Relaxed structures: LaRhSb2

In LaRhSb2, one Rh atom in 8 was replaced by Ni or Pd. All runs used one cell of 32 atoms, in which the atoms and the lattice relaxed.

LaRhSb2 (C2/m), relaxed in HSE06:
{"group": "C2/m", "cell": {"a": 6.218, "b": 6.219, "c": 10.735, "beta": 106.83}, "sites": [["La", "4i", 0.1235, 0, 0.246], ["Rh", "4h", 0, 0.2494, 0.5], ["Sb", "4e", 0.25, 0.25, 0], ["Sb", "4i", 0.1797, 0.5, 0.3602]]}

Ni substituting for Rh in LaRhSb2 (C2/m), 1 in 8, relaxed in r2SCAN:
32
Lattice="-0.0142 8.9936 0.0288 -8.9936 0.0142 -0.0288 -2.2128 -2.2128 10.0546" pbc="T T T"
Sb -2.238 0.017 -0.005
Sb -6.75 4.509 -0.008
Sb -2.257 4.482 0.015
Sb -4.509 6.75 0.008
Sb -8.985 6.767 0.003
La -9.007 0.038 2.466
La -4.496 0.03 2.454
La -9.006 4.47 2.472
La -4.502 4.482 2.477
Sb -6.735 6.718 3.611
Sb -2.253 6.705 3.628
Sb -6.779 2.221 3.692
Sb -2.42 2.212 3.891
Rh -2.052 -0.161 5.027
Rh -6.765 -0.111 4.982
Ni -4.716 2.504 5.027
Rh -6.734 4.521 5.027
Rh -8.963 6.75 5.027
Rh -4.507 6.846 4.987
Rh -9.058 2.294 5.068
Rh -2.102 4.552 5.072
Sb -4.425 0.208 6.164
Sb -8.918 0.04 6.426
Sb -8.931 4.522 6.444
Sb -4.434 4.566 6.362
La -6.695 2.289 7.578
La -2.243 2.283 7.601
La -6.683 6.794 7.582
La -2.251 6.794 7.588
Sb -6.695 0.044 10.039
Sb -2.23 0.025 10.06
Sb -8.979 6.772 10.052

Ni substituting for Rh in LaRhSb2 (C2/m), 1 in 8, relaxed in PBEsol:
32
Lattice="-0.0122 8.8774 0.0249 -8.8774 0.0122 -0.0249 -2.1884 -2.1884 9.8489" pbc="T T T"
Sb -2.215 0.01 -0.001
Sb -2.225 4.429 0.013
Sb -8.876 6.672 0.003
Sb -4.443 6.663 0.008
La -8.893 0.045 2.431
La -4.435 0.026 2.432
La -8.892 4.405 2.449
La -4.441 4.424 2.451
Sb -6.673 2.199 3.541
Sb -6.661 6.638 3.452
Sb -2.221 6.621 3.471
Sb -2.375 2.182 3.764
Rh -2.023 -0.166 4.924
Rh -6.692 -0.095 4.875
Ni -4.647 2.458 4.924
Rh -6.661 4.473 4.924
Rh -8.846 6.658 4.924
Rh -4.46 6.713 4.884
Rh -8.901 2.272 4.965
Rh -2.093 4.504 4.974
Sb -4.371 0.187 6.085
Sb -4.388 4.485 6.308
Sb -8.809 0.033 6.378
Sb -8.827 4.473 6.397
La -2.214 2.247 7.417
La -6.612 2.253 7.398
La -6.593 6.703 7.4
La -2.233 6.705 7.418
Sb -6.617 0.037 9.836
Sb -2.198 0.027 9.849
Sb -8.851 2.255 9.841
Sb -8.86 6.687 9.846

Ni substituting for Rh in LaRhSb2 (C2/m), 1 in 8, relaxed in HSE06:
32
Lattice="0.0147 8.9766 0.0115 -8.9766 -0.0147 -0.0115 -2.2347 -2.2347 9.9577" pbc="T T T"
Sb -2.238 0.029 0.003
Sb -2.238 4.457 0.016
Sb -8.928 6.714 0.011
Sb -4.493 6.724 0.008
La -8.975 0.007 2.449
La -4.495 0.029 2.444
La -8.965 4.428 2.464
La -4.484 4.455 2.453
Sb -2.173 6.702 3.526
Sb -6.794 2.213 3.678
Sb -6.632 6.703 3.651
Sb -2.441 2.196 3.875
Rh -4.334 6.865 4.929
Rh -2.05 -0.184 4.979
Rh -6.817 -0.094 4.971
Rh -9.1 2.099 5.028
Ni -4.727 2.492 4.979
Rh -6.743 4.508 4.979
Rh -2.14 4.583 4.987
Rh -8.902 6.667 4.979
Sb -4.431 0.206 6.082
Sb -8.937 4.398 6.307
Sb -4.448 4.559 6.28
Sb -8.937 -0.062 6.432
La -6.69 2.249 7.505
La -2.264 2.26 7.513
La -6.663 6.73 7.494
La -2.242 6.741 7.509
Sb -6.692 0.003 9.942
Sb -8.959 2.258 9.95
Sb -8.949 6.694 9.947
Sb -2.264 0.003 9.955

Pd substituting for Rh in LaRhSb2 (C2/m), 1 in 8, relaxed in r2SCAN (doubtful: the cells may differ in a second way, such as a distortion that only some of them made, so their differences needn't come from the stated change):
32
Lattice="-0.0928 9.0581 0.045 -9.0581 0.0928 -0.045 -2.1905 -2.1905 10.0013" pbc="T T T"
Sb -6.798 0.08 -0.029
Sb -4.554 2.319 -0.011
Sb -2.319 4.554 0.011
Sb -4.591 6.841 0.017
Sb -2.35 9.076 0.037
La -9.077 0.095 2.421
La -4.518 0.062 2.442
La -9.121 4.597 2.429
La -4.583 4.565 2.459
Sb -6.913 2.296 3.628
Sb -6.908 6.829 3.575
Sb -2.381 6.725 3.725
Sb -2.32 2.217 3.775
Rh -6.687 -0.049 4.919
Rh -2.044 -0.146 5.001
Rh -9.108 2.535 5.033
Pd -4.713 2.522 5.001
Rh -6.81 4.619 5.001
Rh -9.131 6.94 5.001
Rh -4.726 6.917 4.968
Rh -2.141 4.497 5.082
Sb -4.407 0.129 6.226
Sb -8.916 0.19 6.277
Sb -9.019 4.718 6.427
Sb -4.486 4.723 6.373
La -6.756 2.393 7.542
La -2.253 2.328 7.559
La -6.788 6.931 7.573
La -2.286 6.887 7.581
Sb -11.266 0.159 9.964
Sb -9.031 2.4 9.985
Sb -2.27 4.607 10.031

Pd substituting for Rh in LaRhSb2 (C2/m), 1 in 8, relaxed in PBEsol:
32
Lattice="-0.0009 8.8354 0.0004 -8.8354 0.0009 -0.0004 -2.2082 -2.2082 9.9702" pbc="T T T"
Sb -6.623 0.001 0.002
Sb -2.212 0 0.005
Sb -4.418 2.212 -0.001
Sb -2.212 4.418 0.001
Sb -4.418 6.625 0.004
La -8.835 0.013 2.454
La -4.416 0.008 2.463
La -8.834 4.408 2.458
La -4.419 4.413 2.464
Sb -6.653 2.206 3.544
Sb -6.635 6.625 3.531
Sb -2.205 6.623 3.533
Sb -2.19 2.206 3.552
Rh -6.66 -0.039 4.982
Rh -2.166 -0.042 4.985
Rh -8.837 2.214 5.019
Pd -4.428 2.22 4.985
Rh -6.66 4.451 4.985
Rh -2.169 4.452 4.988
Rh -8.836 6.628 4.985
Rh -4.422 6.629 4.952
Sb -8.831 -0.003 6.437
Sb -4.414 -0.018 6.418
Sb -8.833 4.427 6.439
Sb -4.414 4.445 6.426
La -6.621 2.211 7.506
La -2.216 2.208 7.507
La -6.616 6.626 7.512
La -2.221 6.627 7.516
Sb -2.208 0.004 9.965
Sb -8.833 2.21 9.966
Sb -2.209 4.415 9.968

Pd substituting for Rh in LaRhSb2 (C2/m), 1 in 8, relaxed in HSE06 (doubtful: the cells may differ in a second way, such as a distortion that only some of them made, so their differences needn't come from the stated change):
32
Lattice="-0.1036 9.0289 0.0428 -9.0289 0.1036 -0.0428 -2.1827 -2.1827 9.9107" pbc="T T T"
Sb -6.775 0.101 -0.028
Sb -2.319 4.549 0.013
Sb -4.574 6.822 0.019
Sb -2.354 9.04 0.035
La -9.05 0.111 2.399
La -4.496 0.074 2.428
La -9.095 4.59 2.412
La -4.576 4.553 2.447
Sb -6.898 6.833 3.507
Sb -6.898 2.291 3.599
Sb -2.396 6.691 3.716
Sb -2.303 2.202 3.767
Rh -6.661 -0.051 4.863
Rh -4.759 6.873 4.92
Rh -2.014 -0.168 4.955
Pd -4.714 2.531 4.955
Rh -9.055 2.576 4.991
Rh -2.132 4.479 5.048
Rh -6.834 4.652 4.955
Rh -9.089 6.907 4.955
Sb -4.384 0.12 6.144
Sb -8.873 0.213 6.195
Sb -4.473 4.716 6.312
Sb -9.016 4.715 6.404
La -2.257 2.313 7.483
La -6.736 2.394 7.463
La -6.773 6.913 7.499
La -2.294 6.867 7.512
Sb -6.732 0.137 9.898
Sb -11.223 0.171 9.875
Sb -9.004 2.392 9.892
Sb -2.284 4.592 9.939
